Relaxed structures: Ge8S3Se3Te2

Sheets with different numbers of (001) layers were taken from layered Ge8S3Se3Te2, stacked as in the bulk. Indices refer to the conventional cell of the ordered crystal (Cm). Each sheet stands free in vacuum, and its atoms and in-plane lattice relaxed.

Ge8S3Se3Te2 (Cm), relaxed in rVV10:
{"group": "Cm", "cell": {"a": 9.174, "b": 7.896, "c": 11.32, "beta": 90.25}, "sites": [["Ge", "2a", 0.1925, 0, 0.6308], ["Ge", "2a", 0.1988, 0.5, 0.6199], ["Ge", "2a", 0.3102, 0.5, 0.1202], ["Ge", "2a", 0.3157, 0, 0.1298], ["Ge", "4b", 0.0776, 0.2616, 0.3747], ["Ge", "4b", 0.426, 0.2706, 0.8632], ["S", "2a", 0.1101, 0, 0.8407], ["S", "4b", 0.3682, 0.2465, 0.6523], ["Se", "2a", 0.3812, 0, 0.356], ["Se", "4b", 0.1243, 0.2468, 0.1484], ["Te", "2a", 0.1241, 0.5, 0.8609], ["Te", "2a", 0.375, 0.5, 0.3645]]}

A sheet of Ge8S3Se3Te2 (Cm), 1 layer, relaxed in r2SCAN+rVV10:
16
Lattice="5.9909 -0.1575 0 -1.0311 5.9036 0 0 0 21.409" pbc="T T F"
Te 1.612 3.622 6.544
Ge 1.669 0.874 6.62
Ge 4.339 3.967 6.62
S 5.271 0.463 6.92
S 2.223 0.634 8.925
S 4.657 3.454 8.925
Ge 4.641 1.007 9.207
Ge 1.1 4.064 9.203
Ge 0.708 1.998 11.999
Ge 3.086 4.754 11.999
Te -0.202 5.188 12.099
Se 3.232 2.224 12.196
Se 0.256 2.257 14.489
Se 2.764 5.163 14.489
Ge 3.706 1.815 14.661
Ge 0.236 4.81 14.75

A sheet of Ge8S3Se3Te2 (Cm), 1 layer, relaxed in rVV10:
16
Lattice="6.0334 0.031 0 -0.8508 5.9732 0 0 0 21.409" pbc="T T F"
Te 1.69 3.78 6.369
Ge 1.696 0.942 6.561
Ge 4.498 4.189 6.561
S 5.263 0.696 6.786
S 2.201 0.76 8.925
S 4.752 3.716 8.925
Ge 4.696 1.186 9.147
Ge 1.248 4.162 9.105
Ge 0.787 2.053 12.077
Ge 3.267 4.925 12.077
Te 0.005 5.235 12.102
Se 3.398 2.306 12.19
Se 0.394 2.258 14.637
Se 3.007 5.284 14.637
Ge 3.803 1.957 14.725
Ge 0.385 4.906 14.821

A sheet of Ge8S3Se3Te2 (Cm), 2 layers, relaxed in r2SCAN+rVV10:
32
Lattice="5.973 -0.1266 0 -0.9979 5.8904 0 0 0 32.6876" pbc="T T F"
Te 1.6 3.648 6.645
Ge 1.654 0.895 6.743
Ge 4.331 3.997 6.743
S 5.236 0.51 7.033
S 2.197 0.666 9.051
S 4.637 3.493 9.051
Ge 4.619 1.042 9.325
Ge 1.104 4.076 9.312
Ge 0.712 1.998 12.09
Ge 3.103 4.768 12.09
Te -0.168 5.174 12.228
Se 3.224 2.246 12.346
Se 0.268 2.238 14.592
Se 2.8 5.172 14.592
Ge 3.715 1.823 14.828
Ge 0.274 4.793 14.908
Ge 1.654 0.904 17.722
Ge 4.323 3.996 17.722
Te 1.608 3.641 17.82
S 5.235 0.51 18.024
S 2.2 0.666 20.06
S 4.638 3.49 20.06
Ge 4.62 1.041 20.33
Ge 1.072 4.104 20.461
Ge 0.661 2.057 23.16
Ge 3.036 4.81 23.16
Se 3.188 2.278 23.349
Te -0.232 5.23 23.263
Se 0.217 2.303 25.654
Se 2.728 5.213 25.654
Ge 3.645 1.883 25.817
Ge 0.202 4.855 25.918

A sheet of Ge8S3Se3Te2 (Cm), 2 layers, relaxed in rVV10:
32
Lattice="6.0414 0.0098 0 -0.873 5.978 0 0 0 32.6876" pbc="T T F"
Te 1.657 3.794 6.368
Ge 1.673 0.959 6.567
Ge 4.464 4.193 6.567
S 5.251 0.692 6.799
S 2.184 0.771 8.933
S 4.725 3.714 8.933
Ge 1.211 4.18 9.113
Ge 4.678 1.187 9.159
Ge 0.803 2.034 12.009
Ge 3.274 4.897 12.009
Te -0.003 5.227 12.121
Se 3.391 2.297 12.244
Se 0.393 2.238 14.581
Se 3.011 5.272 14.581
Ge 3.835 1.914 14.799
Ge 0.401 4.879 14.865
Ge 1.667 0.956 17.767
Te 1.69 3.766 17.821
Ge 4.466 4.199 17.767
S 5.243 0.699 18.028
S 2.183 0.76 20.165
S 4.736 3.718 20.165
Ge 4.675 1.189 20.397
Ge 1.182 4.204 20.525
Ge 0.721 2.116 23.339
Ge 3.18 4.965 23.339
Te -0.096 5.307 23.405
Se 3.333 2.348 23.46
Se 0.319 2.324 25.903
Se 2.916 5.333 25.903
Ge 3.734 2.001 25.996
Ge 0.305 4.961 26.125
